Computed properties of VZrCN (R-3m)

The starting structure is that of ZrN (Fm-3m), with 1/2 of the N replaced by C and 1/2 of the Zr replaced by V in one ordered arrangement.

The geometry is from r2SCAN (our DFT code, 500 eV cutoff) under symmetry constraints. Single-point runs followed with the hybrid HSE06 (our DFT code). Values from PBEsol (our DFT code) follow a separate relaxation.

Computing times, on virtual CPUs of a shared AMD EPYC server
Method | k-points | One run
r2SCAN (our DFT code) | 13×13×13 | 87 s on 1 CPU
r2SCAN (VASP) | 13×13×13 | not given
PBEsol (our DFT code) | 13×13×13 | 58 s on 1 CPU
r2SCAN (our DFT code, second run) | 13×13×13 | 62 s on 1 CPU
HSE06 (our DFT code) | 12×12×12 | 2 min on 16 CPUs
PBEsol+DMFT (w2dynamics) | 12×12×12 | not given
One run is the wall time to compute the 8-atom cell from scratch, at fixed geometry with those k-points, plus any analysis of its bands, orbitals and charges, which differs between methods. DMFT's k-points and times are for primitive cells, which can have fewer atoms, and one run covers its bands and all the iterations of its loop.

The formation energy's elemental references include diamond-cubic C. HSE06 tends to make a metal's bands too wide and its moments too large, so a GGA is often nearer to measurement. The density of states is a broadened average over interpolated bands, and can be 20% or more from the value at the Fermi level itself.

The crystal is trigonal (R-3m). Its primitive cell in fractional coordinates:
a, b, c = 3.113, 3.113, 10.292 Å; α, β, γ = 98.7°, 98.7°, 60°
C 0.7417 0.7417 0.2252
C 0.2583 0.2583 0.7748
N 0.5 0.5 0.5
N 0 0 0
V 0.6275 0.6275 0.8826
V 0.3725 0.3725 0.1174
Zr 0.8799 0.8799 0.6396
Zr 0.1201 0.1201 0.3604

At 0 K, PBEsol finds no imaginary vibration at the zone centre, though the machine-learned potential MACE-MPA-0 finds it unstable, with imaginary vibration in a supercell of 32 atoms (down to 146i cm⁻¹).

Formation energy (eV/atom): r2SCAN gives −1.106, PBEsol gives −1.061
Volume per atom (Å³): r2SCAN gives 10.63, PBEsol gives 10.39
Bulk modulus (GPa): PBEsol gives 280
Density of states at E_F (states/eV per atom): r2SCAN gives 0.48, HSE06 gives 0.35, PBEsol gives 0.48
Shear modulus (GPa): PBEsol gives 153
Debye temperature from elasticity (K): PBEsol gives 725

It has no band gap in r2SCAN, and the states at the Fermi level are mainly V d. It has none in HSE06 either. The machine-learned potential MACE-MPA-0 disagrees on the shear modulus, giving 91 GPa. Dynamical mean-field theory (PBEsol+DMFT in w2dynamics; U = 5.8 eV and J = 0.64 eV on V d; a static U of 6 eV on N p) describes the paramagnet at 600 K. Such results depend on U and J, and some true Mott insulators stay metals. The paramagnet is a Fermi liquid. It has a mass enhancement of 1.3 and no large unscreened d moment.